Relaxed structures from a DFT study of interstitial Ti in Ga2O3 (R-3c)

They can include metastable forms and reference structures, such as a clean host or a free molecule. Learned potentials proposed many of the starting structures, and made any amorphous part.

A periodic cell (Ga32O48Ti, charge +4), relaxed in r2SCAN:
81
Lattice="-4.9855 -8.6352 0 -9.971 0 0 -4.9855 -2.8784 -8.9624" pbc="T T T"
Ga -14.976 -8.683 -8.621
Ga -9.924 -8.633 -8.621
Ga -12.491 -4.284 -8.618
O -11.743 -8.673 -7.905
O -14.108 -7.084 -7.9
O -11.538 -5.83 -7.895
O -13.934 -10.113 -7.784
O -8.967 -10.053 -7.819
O -16.683 -8.801 -7.819
O -9.206 -7.016 -7.784
O -6.618 -5.678 -7.795
O -14.251 -4.47 -7.784
O -9.081 -4.386 -7.795
O -6.735 -2.894 -7.794
O -11.744 -2.742 -7.818
Ga -7.462 -7.275 -7.029
Ga -10.046 -2.86 -7.028
Ga -4.931 -2.831 -7.028
Ga -12.463 -7.2 -6.804
Ga -7.479 -4.322 -6.608
Ga -17.451 -10.079 -6.4
Ga -12.495 -10.032 -6.365
Ga -14.903 -5.76 -6.368
Ga -9.999 -5.81 -6.368
O -10.732 -10.204 -5.657
O -15.932 -7.198 -5.656
O -10.73 -4.199 -5.656
O -15.685 -10.221 -5.599
O -8.24 -8.48 -5.599
O -13.471 -2.901 -5.597
O -13.218 -8.504 -5.545
O -10.961 -7.202 -5.543
O -13.215 -5.9 -5.545
O -8.23 -5.745 -5.537
O -5.873 -4.261 -5.537
O -8.337 -2.962 -5.537
Ga -14.952 -8.622 -4.756
Ga -9.989 -8.644 -4.755
Ga -12.453 -4.336 -4.756
Ga -7.492 -7.26 -4.195
Ga -4.927 -2.861 -4.193
Ga -10.018 -2.842 -4.195
Ga -12.464 -7.2 -4.038
Ti -7.479 -4.321 -4.03
O -6.466 -8.648 -3.402
O -9.215 -7.293 -3.363
O -4.035 -4.339 -3.363
O -11.732 -3.033 -3.402
O -9.187 -1.329 -3.362
O -4.236 -1.279 -3.4
O -11.48 -8.657 -3.319
O -14.217 -7.324 -3.319
O -6.701 -5.776 -3.291
O -11.696 -5.617 -3.319
O -9.126 -4.266 -3.288
O -6.609 -2.918 -3.293
Ga -2.491 -1.443 -2.722
Ga -9.971 -5.767 -2.461
Ga -4.983 -5.756 -2.461
Ga -7.487 -1.443 -2.46
Ga -14.94 -8.62 -1.949
Ga -9.996 -8.634 -1.949
Ga -12.455 -4.347 -1.95
O -8.221 -8.74 -1.208
O -3.284 -2.759 -1.208
O -10.93 -1.471 -1.207
O -13.227 -8.782 -1.086
O -10.718 -7.074 -1.087
O -13.45 -5.751 -1.087
O -8.484 -5.795 -1.053
O -5.702 -4.456 -1.053
O -5.743 -7.106 -1.039
O -10.755 -4.436 -1.041
O -8.247 -2.72 -1.05
O -5.938 -1.426 -1.039
Ga -7.478 -4.327 -0.572
Ga -12.465 -7.202 -0.302
Ga -7.486 -7.243 -0.293
Ga -10.001 -2.856 -0.295
Ga -4.947 -2.868 -0.295
Ga -2.493 -1.445 -0.091

A periodic cell (Ga32O48Ti, charge +2), relaxed in r2SCAN:
81
Lattice="-4.9855 -8.6352 0 -9.971 0 0 -4.9855 -2.8784 -8.9624" pbc="T T T"
Ga -9.986 -8.652 -8.69
Ga -12.487 -4.308 -8.69
Ga -7.479 -4.315 -8.687
Ga -14.968 -8.634 -8.396
O -9.001 -10.079 -7.856
O -9.193 -7.069 -7.914
O -11.516 -5.788 -7.915
O -14.215 -4.445 -7.855
O -9.243 -4.413 -7.911
O -6.732 -2.745 -7.855
O -13.953 -10.075 -7.808
O -16.722 -8.793 -7.806
O -11.688 -8.742 -7.796
O -14.229 -7.036 -7.806
O -6.542 -5.743 -7.798
O -11.717 -2.785 -7.796
Ga -12.49 -7.182 -7.017
Ga -7.496 -7.217 -7.018
Ga -9.962 -2.871 -7.019
Ga -4.997 -2.879 -7.04
Ga -9.984 -5.758 -6.756
Ga -17.464 -10.1 -6.427
Ga -12.452 -10.067 -6.428
Ga -14.985 -5.74 -6.429
O -15.715 -10.221 -5.605
O -10.734 -10.226 -5.611
O -13.224 -8.495 -5.604
O -8.221 -8.514 -5.642
O -15.964 -7.196 -5.603
O -10.879 -7.153 -5.555
O -13.246 -5.907 -5.644
O -8.328 -5.841 -5.561
O -10.743 -4.288 -5.557
O -5.739 -4.179 -5.61
O -13.474 -2.873 -5.609
O -8.478 -2.856 -5.643
Ga -9.935 -8.715 -4.807
Ga -14.968 -8.635 -4.779
Ga -12.565 -4.319 -4.806
Ga -7.446 -4.244 -4.809
Ti -9.984 -5.758 -4.268
Ga -12.561 -7.259 -4.183
Ga -7.392 -7.24 -4.183
Ga -4.998 -2.879 -4.185
Ga -9.991 -2.773 -4.183
O -9.157 -7.407 -3.464
O -11.827 -5.642 -3.464
O -8.964 -4.221 -3.467
O -6.483 -8.678 -3.366
O -11.478 -8.62 -3.366
O -14.259 -7.327 -3.365
O -6.756 -5.621 -3.367
O -4.034 -4.312 -3.364
O -11.71 -3.029 -3.366
O -6.72 -2.994 -3.364
O -9.205 -1.265 -3.364
O -4.237 -1.327 -3.363
Ga -5.012 -5.758 -2.544
Ga -2.496 -1.454 -2.542
Ga -7.484 -1.426 -2.543
Ga -9.974 -8.663 -1.965
Ga -9.983 -5.763 -1.994
Ga -12.498 -4.314 -1.965
Ga -7.476 -4.301 -1.967
Ga -14.97 -8.637 -1.933
O -5.748 -4.468 -1.151
O -13.227 -8.769 -1.121
O -8.241 -8.751 -1.142
O -5.757 -7.067 -1.121
O -13.442 -5.772 -1.142
O -8.267 -2.76 -1.143
O -3.253 -2.74 -1.148
O -10.967 -1.445 -1.12
O -5.995 -1.441 -1.147
O -10.716 -7.166 -0.98
O -8.402 -5.692 -0.977
O -10.831 -4.427 -0.977
Ga -5 -2.884 -0.461
Ga -12.5 -7.211 -0.271
Ga -7.467 -7.216 -0.272
Ga -9.982 -2.851 -0.272

A periodic cell (Ga32O48Ti), relaxed in r2SCAN:
81
Lattice="-4.9855 -8.6352 0 -9.971 0 0 -4.9855 -2.8784 -8.9624" pbc="T T T"
Ga -14.962 -8.653 -8.671
Ga -12.507 -4.32 -8.655
Ga -9.961 -8.641 -8.648
Ga -7.502 -4.31 -8.629
O -11.711 -8.749 -7.891
O -9.242 -7.056 -7.921
O -11.513 -5.746 -7.883
O -9.251 -4.426 -7.894
O -11.691 -2.753 -7.862
O -13.966 -10.065 -7.843
O -8.961 -10.066 -7.827
O -16.672 -8.754 -7.822
O -14.238 -7.082 -7.837
O -6.525 -5.773 -7.85
O -14.235 -4.437 -7.783
O -6.72 -2.771 -7.75
Ga -12.494 -7.197 -7.057
Ga -7.519 -7.185 -7.046
Ga -9.969 -2.856 -7.036
Ga -4.965 -2.862 -6.963
Ga -17.412 -10.035 -6.453
Ga -10.03 -5.728 -6.545
Ga -12.44 -10.077 -6.42
Ga -14.976 -5.792 -6.434
O -10.661 -10.088 -5.665
O -10.974 -7.161 -5.695
O -13.216 -5.922 -5.654
O -8.334 -5.906 -5.732
O -10.74 -4.163 -5.665
O -13.385 -2.833 -5.654
O -15.712 -10.171 -5.593
O -13.199 -8.525 -5.637
O -8.213 -8.458 -5.646
O -15.926 -7.203 -5.55
O -8.517 -2.839 -5.635
O -5.845 -4.345 -5.528
Ga -12.427 -4.334 -4.853
Ga -14.91 -8.636 -4.751
Ga -9.951 -8.462 -4.84
Ga -7.801 -4.355 -4.83
Ga -12.385 -7.204 -4.236
Ga -7.472 -7.246 -4.19
Ga -10.049 -2.825 -4.18
Ga -4.698 -2.4 -4.153
Ti -5.556 -4.419 -3.55
O -7.125 -5.577 -3.45
O -13.62 -4.527 -3.451
O -8.947 -9.57 -3.388
O -11.407 -8.677 -3.419
O -9.228 -7.242 -3.409
O -11.61 -5.702 -3.414
O -9.207 -4.28 -3.369
O -11.716 -2.935 -3.351
O -6.41 -8.583 -3.302
O -13.985 -7.574 -3.334
O -7.068 -3.096 -3.305
O -9.218 -1.357 -3.326
Ga -7.448 -1.43 -2.554
Ga -9.986 -5.765 -2.542
Ga -2.401 -1.4 -2.46
Ga -4.756 -6.18 -2.361
Ga -9.929 -8.597 -1.964
Ga -12.432 -4.325 -1.994
Ga -14.907 -8.787 -1.9
Ga -7.673 -4.272 -1.876
O -5.839 -4.357 -1.203
O -3.257 -2.747 -1.16
O -5.949 -1.423 -1.198
O -13.183 -8.795 -1.09
O -8.206 -8.744 -1.067
O -10.719 -7.084 -1.115
O -8.49 -5.774 -1.094
O -10.753 -4.469 -1.103
O -10.967 -1.466 -1.055
O -5.674 -7.222 -0.977
O -13.376 -5.783 -1.049
O -8.318 -2.716 -1.028
Ga -5.009 -2.87 -0.386
Ga -12.424 -7.228 -0.258
Ga -7.465 -7.193 -0.263
Ga -10.024 -2.914 -0.248

A periodic cell (Ga32O48Ti, charge +1, atomic moments summing to 0.9 μB), relaxed in r2SCAN:
81
Lattice="-4.9855 -8.6352 0 -9.971 0 0 -4.9855 -2.8784 -8.9624" pbc="T T T"
Ga -9.985 -8.652 -8.689
Ga -12.485 -4.307 -8.688
Ga -7.48 -4.317 -8.688
Ga -14.966 -8.632 -8.415
O -9.002 -10.082 -7.853
O -9.199 -7.063 -7.915
O -11.513 -5.787 -7.914
O -14.214 -4.444 -7.854
O -9.245 -4.42 -7.913
O -6.729 -2.748 -7.858
O -13.953 -10.075 -7.804
O -16.72 -8.791 -7.804
O -11.684 -8.748 -7.797
O -14.225 -7.036 -7.796
O -6.537 -5.741 -7.804
O -11.717 -2.782 -7.799
Ga -12.482 -7.188 -7.008
Ga -7.496 -7.21 -7.014
Ga -9.964 -2.874 -7.01
Ga -4.997 -2.882 -7.034
Ga -9.99 -5.757 -6.741
Ga -17.459 -10.103 -6.425
Ga -12.449 -10.062 -6.427
Ga -14.986 -5.743 -6.425
O -8.217 -8.524 -5.653
O -13.248 -5.902 -5.65
O -8.462 -2.847 -5.653
O -15.709 -10.204 -5.607
O -10.73 -10.233 -5.612
O -13.229 -8.495 -5.603
O -15.962 -7.194 -5.599
O -10.89 -7.19 -5.584
O -8.293 -5.845 -5.598
O -10.743 -4.245 -5.587
O -5.746 -4.182 -5.609
O -13.468 -2.881 -5.608
Ga -9.934 -8.72 -4.802
Ga -14.97 -8.623 -4.775
Ga -12.547 -4.324 -4.797
Ga -7.457 -4.247 -4.798
Ti -9.976 -5.761 -4.272
Ga -12.553 -7.239 -4.185
Ga -7.419 -7.239 -4.182
Ga -4.999 -2.889 -4.188
Ga -9.986 -2.769 -4.188
O -9.15 -7.491 -3.464
O -8.938 -4.156 -3.462
O -6.487 -8.674 -3.366
O -11.497 -8.624 -3.364
O -14.26 -7.321 -3.366
O -11.888 -5.625 -3.445
O -6.756 -5.626 -3.365
O -4.051 -4.307 -3.36
O -11.709 -3.018 -3.365
O -6.708 -2.985 -3.36
O -4.241 -1.359 -3.356
O -9.208 -1.252 -3.364
Ga -5.015 -5.754 -2.546
Ga -2.5 -1.454 -2.545
Ga -7.488 -1.427 -2.545
Ga -9.97 -8.653 -1.98
Ga -9.969 -5.765 -2.007
Ga -12.489 -4.332 -1.972
Ga -7.496 -4.299 -1.98
Ga -14.97 -8.635 -1.939
O -5.761 -4.467 -1.152
O -13.23 -8.767 -1.117
O -8.241 -8.759 -1.136
O -5.76 -7.068 -1.122
O -13.454 -5.773 -1.127
O -8.264 -2.751 -1.135
O -3.247 -2.75 -1.146
O -10.966 -1.444 -1.121
O -5.993 -1.435 -1.147
O -10.713 -7.167 -0.965
O -8.393 -5.686 -0.953
O -10.826 -4.43 -0.961
Ga -5.001 -2.886 -0.46
Ga -12.497 -7.209 -0.271
Ga -7.47 -7.217 -0.273
Ga -9.983 -2.854 -0.273

A periodic cell (Ga32O48Ti, charge +3, atomic moments summing to 1 μB), relaxed in r2SCAN:
81
Lattice="-4.9855 -8.6352 0 -9.971 0 0 -4.9855 -2.8784 -8.9624" pbc="T T T"
Ga -9.98 -8.66 -8.692
Ga -12.496 -4.309 -8.692
Ga -7.471 -4.305 -8.691
Ga -14.968 -8.635 -8.45
O -9.159 -7.074 -7.952
O -11.536 -5.813 -7.952
O -9.254 -4.382 -7.95
O -13.956 -10.07 -7.795
O -9.001 -10.069 -7.834
O -16.716 -8.794 -7.793
O -11.684 -8.754 -7.805
O -14.232 -7.042 -7.794
O -6.535 -5.734 -7.805
O -14.205 -4.451 -7.834
O -11.727 -2.783 -7.804
O -6.741 -2.751 -7.833
Ga -12.497 -7.211 -7.031
Ga -7.469 -7.209 -7.03
Ga -9.982 -2.851 -7.029
Ga -4.997 -2.88 -7.036
Ga -9.983 -5.756 -6.882
Ga -17.472 -10.071 -6.416
Ga -12.475 -10.089 -6.417
Ga -14.957 -5.751 -6.417
O -15.722 -10.224 -5.598
O -10.76 -10.244 -5.594
O -13.218 -8.5 -5.599
O -8.251 -8.472 -5.58
O -15.966 -7.189 -5.598
O -10.861 -7.169 -5.607
O -13.197 -5.906 -5.581
O -8.322 -5.814 -5.608
O -10.767 -4.296 -5.607
O -5.712 -4.192 -5.593
O -8.502 -2.9 -5.579
O -13.477 -2.844 -5.593
Ga -9.982 -8.737 -4.798
Ga -14.968 -8.635 -4.782
Ga -12.564 -4.275 -4.797
Ga -7.407 -4.265 -4.797
Ti -9.983 -5.759 -4.477
Ga -12.561 -7.251 -4.16
Ga -7.402 -7.243 -4.16
Ga -4.997 -2.88 -4.173
Ga -9.987 -2.779 -4.159
O -6.488 -8.673 -3.363
O -11.464 -8.615 -3.377
O -14.255 -7.325 -3.362
O -6.77 -5.611 -3.377
O -4 -4.328 -3.359
O -11.716 -3.047 -3.377
O -6.748 -3.016 -3.358
O -9.206 -1.272 -3.362
O -4.243 -1.291 -3.358
O -9.198 -7.222 -3.349
O -11.645 -5.703 -3.349
O -9.105 -4.346 -3.349
Ga -5.01 -5.765 -2.54
Ga -7.491 -1.426 -2.539
Ga -2.492 -1.448 -2.54
Ga -9.982 -5.76 -2.073
Ga -9.982 -8.663 -1.926
Ga -14.969 -8.638 -1.92
Ga -12.497 -4.309 -1.926
Ga -7.469 -4.306 -1.927
O -8.237 -8.734 -1.152
O -13.431 -5.784 -1.152
O -5.733 -4.474 -1.163
O -8.28 -2.763 -1.152
O -3.249 -2.723 -1.163
O -6.009 -1.446 -1.162
O -13.224 -8.764 -1.123
O -5.76 -7.066 -1.123
O -10.964 -1.448 -1.122
O -10.712 -7.134 -1.006
O -8.429 -5.703 -1.006
O -10.806 -4.443 -1.005
Ga -4.996 -2.88 -0.505
Ga -12.493 -7.211 -0.264
Ga -7.469 -7.208 -0.266
Ga -9.985 -2.857 -0.266

A periodic cell (Ga32O48Ti, charge +4), relaxed in r2SCAN:
81
Lattice="-4.9855 -8.6352 0 -9.971 0 0 -4.9855 -2.8784 -8.9624" pbc="T T T"
Ga -12.461 -10.018 -8.797
Ga -7.485 -4.263 -8.665
Ga -14.993 -8.569 -8.649
Ga -9.953 -8.577 -8.65
Ga -12.461 -4.22 -8.617
O -9.021 -10.047 -7.89
O -16.732 -8.722 -7.907
O -14.182 -7.02 -7.884
O -9.248 -6.969 -7.918
O -11.494 -5.689 -7.861
O -6.481 -5.689 -7.894
O -14.212 -4.393 -7.864
O -9.229 -4.338 -7.889
O -11.701 -2.656 -7.851
O -14.016 -9.947 -7.727
O -11.636 -8.69 -7.734
O -6.757 -2.749 -7.715
Ga -7.498 -7.128 -7.259
Ga -12.469 -7.111 -7.003
Ga -9.992 -2.814 -6.995
Ga -4.973 -2.834 -6.998
Ga -17.456 -10.03 -6.456
Ga -14.94 -5.691 -6.45
Ga -10.008 -5.677 -6.459
Ga -12.466 -10.011 -6.194
O -8.315 -8.448 -5.737
O -15.908 -7.185 -5.723
O -8.221 -5.771 -5.741
O -15.747 -10.123 -5.566
O -13.205 -8.417 -5.553
O -10.928 -7.108 -5.574
O -13.227 -5.83 -5.606
O -5.738 -4.162 -5.567
O -10.726 -4.119 -5.605
O -13.455 -2.811 -5.606
O -10.718 -10.173 -5.544
O -8.496 -2.812 -5.547
Ga -14.946 -8.572 -4.794
Ga -9.988 -8.58 -4.796
Ga -12.468 -4.251 -4.806
Ga -7.489 -4.251 -4.848
Ga -7.49 -7.137 -4.654
Ga -12.477 -7.117 -4.195
Ga -9.985 -2.822 -4.184
Ga -4.967 -2.805 -4.185
O -11.444 -8.531 -3.362
O -6.639 -8.503 -3.372
O -9.077 -7.163 -3.365
O -6.716 -5.7 -3.365
O -11.765 -5.556 -3.364
O -8.968 -4.289 -3.354
O -4.005 -4.222 -3.354
O -11.697 -2.977 -3.363
O -6.741 -2.968 -3.359
O -14.231 -7.297 -3.343
O -9.23 -1.244 -3.345
O -4.236 -1.202 -3.336
Ga -10.072 -5.67 -2.581
Ga -4.909 -5.679 -2.592
Ga -2.495 -1.458 -2.578
Ga -7.465 -1.315 -2.574
Ga -7.476 -7.145 -2.246
Ga -14.897 -8.619 -1.917
Ga -10.031 -8.61 -1.91
Ga -12.478 -4.25 -1.945
Ti -7.493 -4.154 -1.943
O -5.79 -4.394 -1.162
O -13.186 -8.726 -1.127
O -8.245 -8.539 -1.112
O -5.874 -7.086 -1.123
O -10.695 -6.982 -1.15
O -13.499 -5.706 -1.137
O -8.294 -5.744 -1.126
O -10.711 -4.406 -1.137
O -8.267 -2.723 -1.125
O -3.259 -2.653 -1.135
O -10.989 -1.361 -1.148
O -6.012 -1.404 -1.137
Ga -12.464 -7.135 -0.322
Ga -10.013 -2.809 -0.289
Ga -4.994 -2.793 -0.301

A periodic cell (Ga32O48Ti, charge +3, atomic moments summing to 0.9 μB), relaxed in r2SCAN:
81
Lattice="-4.9855 -8.6352 0 -9.971 0 0 -4.9855 -2.8784 -8.9624" pbc="T T T"
Ga -14.949 -8.627 -8.669
Ga -9.936 -8.617 -8.669
Ga -7.447 -4.333 -8.668
Ga -12.433 -4.314 -8.403
O -13.987 -10.128 -7.93
O -11.715 -8.701 -7.927
O -6.631 -2.748 -7.928
O -9.005 -10.038 -7.765
O -16.663 -8.765 -7.809
O -14.185 -7.109 -7.764
O -9.197 -7.062 -7.81
O -11.421 -5.748 -7.774
O -6.471 -5.747 -7.806
O -14.185 -4.476 -7.776
O -9.141 -4.424 -7.763
O -11.707 -2.714 -7.777
Ga -12.43 -7.17 -7.007
Ga -7.454 -7.193 -7.012
Ga -9.971 -2.878 -7.01
Ga -4.947 -2.893 -7.006
Ga -12.44 -10.073 -6.838
Ga -17.423 -10.059 -6.385
Ga -14.942 -5.757 -6.383
Ga -9.933 -5.762 -6.383
O -15.657 -10.219 -5.57
O -10.838 -10.123 -5.559
O -13.19 -8.664 -5.559
O -8.18 -8.5 -5.573
O -15.93 -7.172 -5.575
O -10.955 -7.209 -5.564
O -13.188 -5.908 -5.579
O -8.217 -5.913 -5.574
O -10.681 -4.17 -5.58
O -5.715 -4.151 -5.565
O -13.443 -2.867 -5.577
O -8.294 -2.791 -5.558
Ga -15 -8.6 -4.779
Ga -9.878 -8.585 -4.777
Ga -7.447 -4.393 -4.782
Ga -12.436 -4.314 -4.759
Ga -7.447 -1.433 -4.411
Ga -7.451 -7.193 -4.161
Ga -12.434 -7.101 -4.137
Ga -10.023 -2.913 -4.142
Ga -4.884 -2.924 -4.137
O -14.172 -7.352 -3.369
O -8.938 -4.292 -3.371
O -4.238 -1.291 -3.364
O -11.548 -8.652 -3.338
O -6.463 -8.644 -3.345
O -9.203 -7.322 -3.345
O -11.664 -5.584 -3.342
O -6.693 -5.606 -3.345
O -3.955 -4.348 -3.342
O -11.721 -3.004 -3.343
O -6.668 -2.915 -3.338
O -9.131 -1.367 -3.34
Ga -4.945 -5.759 -2.524
Ga -9.949 -5.735 -2.526
Ga -2.48 -1.448 -2.524
Ti -7.462 -1.437 -2.024
Ga -14.978 -8.614 -1.926
Ga -9.912 -8.601 -1.922
Ga -7.447 -4.361 -1.925
Ga -12.437 -4.314 -1.9
O -8.185 -8.786 -1.146
O -10.742 -7.075 -1.128
O -5.712 -7.03 -1.147
O -13.426 -5.754 -1.099
O -8.468 -5.764 -1.146
O -10.697 -4.449 -1.098
O -5.708 -4.409 -1.128
O -3.226 -2.743 -1.099
O -10.901 -1.461 -1.125
O -13.303 -8.707 -0.969
O -8.205 -2.866 -0.968
O -5.85 -1.369 -0.962
Ga -7.455 -7.193 -0.475
Ga -12.447 -7.15 -0.231
Ga -9.983 -2.899 -0.229
Ga -4.925 -2.891 -0.232

A periodic cell (Ga32O48Ti, charge +3, atomic moments summing to 0.9 μB), relaxed in r2SCAN:
81
Lattice="-4.9855 -8.6352 0 -9.971 0 0 -4.9855 -2.8784 -8.9624" pbc="T T T"
Ga -12.478 -10.02 -8.792
Ga -14.963 -8.578 -8.67
Ga -9.954 -8.562 -8.657
Ga -7.479 -4.267 -8.668
Ga -12.48 -4.244 -8.657
O -9.021 -10.031 -7.887
O -16.71 -8.724 -7.908
O -14.172 -7.015 -7.889
O -9.231 -6.969 -7.897
O -11.487 -5.694 -7.86
O -6.469 -5.693 -7.906
O -9.221 -4.346 -7.882
O -11.714 -2.673 -7.855
O -14.215 -4.377 -7.844
O -14.023 -9.961 -7.701
O -11.639 -8.693 -7.726
O -6.758 -2.751 -7.716
Ga -7.478 -7.13 -7.256
Ga -12.465 -7.109 -7.004
Ga -10.004 -2.825 -6.997
Ga -4.973 -2.824 -6.997
Ga -17.458 -10.029 -6.464
Ga -14.939 -5.683 -6.464
Ga -9.996 -5.678 -6.456
Ga -12.47 -10.012 -6.188
O -8.308 -8.445 -5.733
O -15.903 -7.185 -5.73
O -8.209 -5.76 -5.731
O -10.709 -10.159 -5.567
O -15.759 -10.125 -5.568
O -13.208 -8.414 -5.553
O -10.927 -7.105 -5.571
O -13.228 -5.83 -5.605
O -5.741 -4.163 -5.566
O -10.734 -4.122 -5.61
O -13.456 -2.804 -5.601
O -8.505 -2.813 -5.549
Ga -14.951 -8.574 -4.794
Ga -9.986 -8.575 -4.791
Ga -12.475 -4.25 -4.807
Ga -7.484 -4.233 -4.813
Ga -7.483 -7.132 -4.647
Ga -12.479 -7.122 -4.184
Ga -9.989 -2.823 -4.182
Ga -4.978 -2.796 -4.184
O -11.458 -8.546 -3.364
O -6.648 -8.5 -3.37
O -9.088 -7.17 -3.374
O -6.718 -5.729 -3.363
O -11.758 -5.556 -3.368
O -8.982 -4.285 -3.367
O -4.003 -4.22 -3.361
O -11.703 -2.973 -3.363
O -6.735 -2.906 -3.404
O -9.26 -1.222 -3.365
O -14.238 -7.283 -3.349
O -4.234 -1.201 -3.342
Ga -10.06 -5.669 -2.573
Ga -4.909 -5.671 -2.577
Ga -2.5 -1.452 -2.57
Ga -7.495 -1.351 -2.55
Ga -7.496 -7.151 -2.229
Ti -7.455 -4.194 -1.957
Ga -14.903 -8.61 -1.92
Ga -10.046 -8.618 -1.919
Ga -12.469 -4.254 -1.946
O -10.71 -6.996 -1.158
O -10.997 -1.353 -1.15
O -13.195 -8.684 -1.135
O -8.257 -8.57 -1.113
O -5.88 -7.091 -1.118
O -8.354 -5.825 -1.07
O -13.474 -5.708 -1.137
O -10.704 -4.405 -1.14
O -5.721 -4.429 -1.129
O -3.253 -2.662 -1.135
O -8.287 -2.605 -1.142
O -5.994 -1.407 -1.127
Ga -12.458 -7.132 -0.32
Ga -9.976 -2.801 -0.318
Ga -4.991 -2.806 -0.304

A periodic cell (Ga76O114Ti, charge +4), relaxed in r2SCAN:
191
Lattice="7.4783 10.0743 4.4812 12.4638 -1.4392 -4.4812 -4.9855 11.5135 -4.4812" pbc="T T T"
O 8.247 8.484 -7.85
O 5.739 10.249 -7.824
O 8.312 11.577 -7.843
Ga 7.473 9.984 -7.042
Ga 7.485 12.936 -6.723
Ga 7.476 7.184 -6.418
Ga 4.915 11.479 -6.397
Ga 10.039 11.455 -6.404
O 9.219 4.452 -5.588
O 6.497 5.764 -5.593
O 11.469 5.787 -5.593
O 4.233 7.07 -5.593
O 9.212 7.071 -5.599
O 1.731 8.777 -5.6
O 6.723 8.804 -5.602
O 11.695 8.775 -5.61
O 3.998 10.057 -5.589
O 8.954 10.09 -5.611
O 1.755 11.39 -5.613
O 11.728 11.387 -5.593
O 6.707 11.551 -5.594
O 9.091 12.995 -5.607
O 4.272 13.112 -5.611
O 6.675 14.347 -5.606
O 11.425 14.375 -5.598
O 9.176 15.695 -5.616
Ga 12.445 4.357 -4.87
Ga 7.472 4.321 -4.781
Ga 4.983 8.629 -4.757
Ga 9.974 8.631 -4.775
Ga -0.002 8.65 -4.781
Ga 2.486 12.955 -4.775
Ga 12.473 12.952 -4.759
Ga 9.98 17.304 -4.746
Ga 12.457 1.43 -4.647
Ga 7.487 12.941 -4.309
Ga 4.994 5.764 -4.178
Ga 9.962 5.765 -4.201
Ga 7.498 10.017 -4.151
Ga -2.489 10.064 -4.201
Ga 2.487 10.08 -4.177
Ga 12.465 10.08 -4.194
Ga 12.465 18.709 -4.18
Ga 4.916 14.399 -4.133
Ga 10.019 14.419 -4.133
O 8.497 0.027 -3.355
O 10.867 1.417 -3.352
O 8.204 3.005 -3.372
O 5.969 4.326 -3.359
O 10.987 4.29 -3.359
O 3.252 5.637 -3.356
O 13.214 5.593 -3.356
O 5.753 7.337 -3.361
O -1.512 8.637 -3.366
O 3.48 8.647 -3.354
O 8.481 8.601 -3.36
O 13.455 8.65 -3.374
O 0.751 9.948 -3.367
O 10.729 9.927 -3.369
O 5.753 9.977 -3.379
O 13.209 11.644 -3.356
O -1.77 11.656 -3.359
O 3.251 11.655 -3.377
O 0.972 12.947 -3.361
O 10.923 12.932 -3.378
O -1.763 14.223 -3.352
O 3.205 14.265 -3.357
O 13.194 14.268 -3.363
O 5.756 15.934 -3.371
O 10.728 15.992 -3.363
O 15.699 15.962 -3.358
O 8.453 17.278 -3.374
O 10.727 18.596 -3.356
O 13.238 2.871 -3.349
O 8.251 5.61 -3.345
O 0.754 7.336 -3.347
O 10.747 7.3 -3.34
O 5.922 13.009 -3.256
O 8.308 14.286 -3.267
O 13.445 17.288 -3.342
O 8.219 11.569 -3.247
Ga 9.881 2.914 -2.564
Ga 15.047 2.882 -2.577
Ga -2.507 7.206 -2.552
Ga 12.482 7.263 -2.558
Ga 5 2.88 -2.545
Ga 2.496 7.211 -2.546
Ga 7.484 7.176 -2.526
Ga 0.01 11.506 -2.544
Ga 4.958 11.502 -2.507
Ga 10.001 11.484 -2.503
Ga 14.943 11.507 -2.54
Ga 2.462 15.833 -2.514
Ga 12.467 15.845 -2.523
Ga 7.48 15.862 -2.499
Ga 9.969 20.155 -2.529
Ga 2.526 4.324 -1.977
Ga 14.954 8.629 -1.951
Ga -0.004 8.653 -1.959
Ga 17.411 12.969 -1.98
Ga 4.999 0.002 -1.949
Ga 7.462 4.324 -1.941
Ti 12.47 4.423 -1.946
Ga 4.989 8.621 -1.942
Ga 9.974 8.615 -1.933
Ga 2.476 12.949 -1.938
Ga 12.474 12.957 -1.94
Ga -0.001 17.277 -1.931
Ga 4.972 17.271 -1.921
Ga 9.974 17.29 -1.923
Ga 7.479 12.947 -1.695
O 1.558 2.83 -1.218
O -0.742 4.245 -1.233
O 4.259 1.569 -1.122
O 6.506 2.881 -1.12
O 4.23 4.179 -1.102
O 9.249 4.163 -1.12
O 11.683 5.82 -1.1
O 1.732 5.854 -1.099
O 6.727 5.88 -1.108
O 16.68 5.878 -1.114
O 4.002 7.183 -1.123
O 8.992 7.182 -1.107
O 13.945 7.176 -1.138
O 1.726 8.492 -1.112
O 6.728 8.49 -1.129
O 11.717 8.478 -1.112
O 16.675 8.476 -1.113
O 4.226 10.191 -1.125
O 9.235 10.184 -1.108
O 14.213 10.197 -1.117
O 1.506 11.506 -1.125
O 6.482 11.49 -1.079
O 11.494 11.509 -1.124
O 16.498 11.521 -1.098
O 4.208 12.813 -1.115
O 9.241 12.819 -1.08
O 14.209 12.821 -1.126
O 1.728 14.524 -1.112
O 6.712 14.542 -1.082
O 11.714 14.529 -1.132
O 3.987 15.834 -1.123
O 8.991 15.855 -1.112
O 1.719 17.139 -1.106
O 6.715 17.151 -1.121
O 4.222 18.847 -1.123
O 6.49 20.162 -1.123
Ga 2.546 1.424 -0.332
Ga 4.992 5.749 -0.294
Ga 7.491 10.036 -0.302
Ga 17.409 10.032 -0.328
Ga 2.488 10.072 -0.307
Ga 12.473 10.073 -0.299
Ga 4.944 14.397 -0.306
Ga 9.996 14.421 -0.303
Ga 2.483 18.705 -0.294
Ga 9.92 5.754 -0.239
Ga 4.996 2.872 0.29
Ga 2.515 7.206 0.263
Ga 7.465 7.188 0.307
Ga 12.473 7.231 0.337
Ga 4.958 11.482 0.304
Ga 10.008 11.503 0.308
Ga 14.942 11.51 0.278
Ga 2.475 15.835 0.309
Ga 7.466 15.867 0.306
O 5.709 4.442 1.142
O 8.45 5.745 1.134
O 3.463 5.776 1.125
O 10.732 7.048 1.119
O 5.732 7.055 1.126
O 3.236 8.761 1.121
O 8.237 8.752 1.128
O 13.236 8.781 1.121
O 5.961 10.049 1.112
O 10.963 10.062 1.127
O 3.242 11.376 1.133
O 8.243 11.36 1.082
O 13.221 11.382 1.113
O 5.713 13.085 1.076
O 10.746 13.089 1.113
O 3.458 14.39 1.126
O 8.472 14.412 1.084
O 5.724 15.715 1.113
Ga 7.473 12.951 1.698
Ga 4.977 8.622 1.942
Ga 9.975 8.629 1.945
Ga 7.47 10.042 2.507
O 6.647 11.625 3.253
O 6.485 8.636 3.377
O 9.188 9.966 3.38
